Relaxed structures: SrAl2HfO6

Biaxial strain was applied to SrAl2HfO6 in the (100) plane. Positive strain is tensile. Indices refer to the conventional cell of the ordered crystal (Imm2). The atoms and the rest of the lattice relaxed, so that the only stress is the imposed one.

SrAl2HfO6 (Imm2), +1% biaxial strain in the (100) plane, relaxed in PBE (VASP):
{"group": "Imm2", "cell": {"a": 5.346, "b": 7.584, "c": 5.302}, "sites": [["Al", "4d", 0, 0.2589, 0.4988], ["Hf", "2a", 0, 0, 0.0388], ["O", "2a", 0, 0, 0.6459], ["O", "2b", 0, 0.5, 0.4334], ["O", "8e", 0.2256, 0.1925, 0.2225], ["Sr", "2b", 0, 0.5, 0.9945]]}

SrAl2HfO6 (Imm2), +2% biaxial strain in the (100) plane, relaxed in PBE (VASP):
{"group": "Imm2", "cell": {"a": 5.316, "b": 7.659, "c": 5.355}, "sites": [["Al", "4d", 0, 0.26, 0.5017], ["Hf", "2a", 0, 0, 0.9609], ["O", "2a", 0, 0, 0.3512], ["O", "2b", 0, 0.5, 0.5683], ["O", "8e", 0.2264, 0.1915, 0.7778], ["Sr", "2b", 0, 0.5, 0.0049]]}

SrAl2HfO6 (Imm2), +3% biaxial strain in the (100) plane, relaxed in PBE (VASP):
{"group": "Imm2", "cell": {"a": 5.29, "b": 7.735, "c": 5.407}, "sites": [["Al", "4d", 0, 0.2613, 0.5021], ["Hf", "2a", 0, 0, 0.9605], ["O", "2a", 0, 0, 0.3479], ["O", "2b", 0, 0.5, 0.5699], ["O", "8e", 0.2271, 0.1906, 0.7783], ["Sr", "2b", 0, 0.5, 0.0043]]}

SrAl2HfO6 (Imm2), +3% biaxial strain in the (100) plane, other dimensions held, relaxed in PBE (VASP):
{"group": "Imm2", "cell": {"a": 5.377, "b": 7.735, "c": 5.407}, "sites": [["Al", "4d", 0, 0.2621, 0.502], ["Hf", "2a", 0, 0, 0.9589], ["O", "2a", 0, 0, 0.3454], ["O", "2b", 0, 0.5, 0.57], ["O", "8e", 0.2258, 0.1903, 0.779], ["Sr", "2b", 0, 0.5, 0.0054]]}
